Magnetic moments of MnRh2In5 (P-1)

The starting structure is that of Rh3Ga5 (P-1), with the Rh on one of its sites replaced by Mn, and Ga replaced by In.

Method
VASP relaxed the atoms and the lattice in PBE, with PBE PAW potentials (Mn_pv, Rh_pv, In_d), a 520 eV cutoff, Gaussian smearing of 0.1 eV and 5×4×3 k-points along the computed cell's own vectors. The spins are collinear and spin–orbit coupling is left out, so no moment has an orbital part. An atom's moment is the part within a sphere round it, so the atoms' moments needn't add up to the cell's. In a test, such moments on V to Ni lay typically 0.2 to 0.4 μB from measured ordered moments. In a test, a search of spin orders like the one below ended with antiparallel spins for three in four known antiferromagnets, and with parallel ones for seven in eight ferromagnets.

Computing times, on virtual CPUs of a shared server
Method | k-points | Work | Runs | Total CPU time
PBE (VASP) | 5×4×3 | 1 cell of 16 atoms, relaxed | 7 | 5.5 h
A total includes any relaxation, mostly from another method's geometry, and further runs for band edges, spin states, other properties or references, whose cells and meshes can differ.

The PBE formation energy is against the pure elements, each relaxed by the same method, and has no fitted corrections. In a test on known compounds, such values lay typically 0.05 eV per atom from measured enthalpies, and over 0.18 in one case of ten. It doesn't show whether the crystal is stable against other compounds.

Structure
The crystal is triclinic, P-1 (No. 2), with a = 5.584 Å, b = 7.121 Å, c = 8.637 Å, α = 101.0°, β = 106.8°, γ = 98.8°. These and the sites are of the conventional cell, and the computed one has 16 atoms.

Element | Site | Position | Spin moment in PBE (μB)
Mn | 2i | 0.6091, 0.7994, 0.0531 | 3.46
Rh | 2i | 0.7878, 0.4932, 0.2091 | 0.06
Rh | 2i | 0.4394, 0.1830, 0.5874 | 0.02
In | 2i | 0.2198, 0.4555, 0.4593 | −0.01
In | 2i | 0.9202, 0.1573, 0.0921 | −0.07
In | 2i | 0.5163, 0.1355, 0.2761 | −0.04
In | 2i | 0.2757, 0.5351, 0.1309 | −0.04
In | 2i | 0.0490, 0.8767, 0.3496 | −0.02

Results
Net spin moment of the 16-atom cell: PBE gives 6.81 μB
Formation energy: PBE gives −0.155 eV/atom
Volume: PBE gives 19.67 Å³ per atom

In PBE the state given has parallel spins, and no gap or one of under 0.1 eV. Its spins started with sizes of 4 μB on Mn. The crystal was first relaxed from a start with parallel spins, and one other pattern of signs was then tried at that geometry. The first state is the one given. The other had antiparallel spins that cancel, and lay 47 meV per atom of Mn above it. An order that wasn't tried may lie lower. The relaxation kept the symmetry of the atoms and their starting spins. Any distortions of under 0.02 Å were then averaged out.